Relaxed structures: YCoO3

In YCoO3, every Co atom was replaced by Cr or Fe. Each began in the structure of YCoO3, and the atoms and the lattice relaxed within its symmetry.

YCrO3 (R-3c), spin-polarized, not the ground state, unstable to distortion according to a learned potential, relaxed in LDA (VASP):
{"group": "R-3c", "cell": {"a": 5.385, "c": 12.435}, "sites": [["Cr", "6b", 0, 0, 0], ["O", "18e", 0, 0.4067, 0.75], ["Y", "6a", 0, 0, 0.25]]}

YFeO3 (R-3c), held on the lattice of YCoO3, spin-polarized, relaxed in LDA (VASP):
{"group": "R-3c", "cell": {"a": 5.287, "c": 11.996}, "sites": [["Fe", "6b", 0, 0, 0], ["O", "18e", 0, 0.4131, 0.25], ["Y", "6a", 0, 0, 0.25]]}
